Relaxed structures: Pb3CdS4

In Pb3CdS4, every S atom was replaced by Se or Te. Each began in the structure of Pb3CdS4, and the atoms and the lattice relaxed within its symmetry.

Pb3CdS4 (Amm2), unstable to distortion according to a learned potential, relaxed in rev-vdW-DF2 (Quantum ESPRESSO):
{"group": "Amm2", "cell": {"a": 8.386, "b": 4.019, "c": 11.846}, "sites": [["Cd", "2b", 0.5, 0, 0.8487], ["Pb", "2a", 0, 0, 0.878], ["Pb", "4c", 0.2545, 0, 0.1292], ["S", "2a", 0, 0, 0.6528], ["S", "2b", 0.5, 0, 0.6307], ["S", "4c", 0.2741, 0, 0.3657]]}

Pb3CdSe4 (Amm2), unstable to distortion according to a learned potential, relaxed in rev-vdW-DF2 (Quantum ESPRESSO):
{"group": "Amm2", "cell": {"a": 8.734, "b": 4.176, "c": 12.158}, "sites": [["Cd", "2b", 0.5, 0, 0.8468], ["Pb", "2a", 0, 0, 0.8765], ["Pb", "4c", 0.254, 0, 0.1315], ["Se", "2a", 0, 0, 0.6451], ["Se", "2b", 0.5, 0, 0.6261], ["Se", "4c", 0.2727, 0, 0.3713]]}

Pb3CdTe4 (Amm2), unstable to distortion according to a learned potential, relaxed in rev-vdW-DF2 (Quantum ESPRESSO):
{"group": "Amm2", "cell": {"a": 9.221, "b": 4.444, "c": 12.917}, "sites": [["Cd", "2b", 0.5, 0, 0.842], ["Pb", "2a", 0, 0, 0.8728], ["Pb", "4c", 0.2531, 0, 0.1375], ["Te", "2a", 0, 0, 0.638], ["Te", "2b", 0.5, 0, 0.6208], ["Te", "4c", 0.2705, 0, 0.3756]]}

Pb3CdSe4 (Amm2), held on the lattice of Pb3CdS4, relaxed in r2SCAN+rVV10 (VASP):
{"group": "Amm2", "cell": {"a": 8.35, "b": 4.004, "c": 11.854}, "sites": [["Cd", "2b", 0.5, 0, 0.8515], ["Pb", "2a", 0, 0, 0.8862], ["Pb", "4c", 0.2523, 0, 0.1228], ["Se", "2a", 0, 0, 0.6529], ["Se", "2b", 0.5, 0, 0.6262], ["Se", "4c", 0.2715, 0, 0.3687]]}

Pb3CdSe4 (Amm2), held on the lattice of Pb3CdS4, relaxed in rev-vdW-DF2 (Quantum ESPRESSO):
{"group": "Amm2", "cell": {"a": 8.386, "b": 4.019, "c": 11.846}, "sites": [["Cd", "2b", 0.5, 0, 0.8511], ["Pb", "2a", 0, 0, 0.8849], ["Pb", "4c", 0.2525, 0, 0.1233], ["Se", "2a", 0, 0, 0.6491], ["Se", "2b", 0.5, 0, 0.625], ["Se", "4c", 0.2714, 0, 0.3717]]}
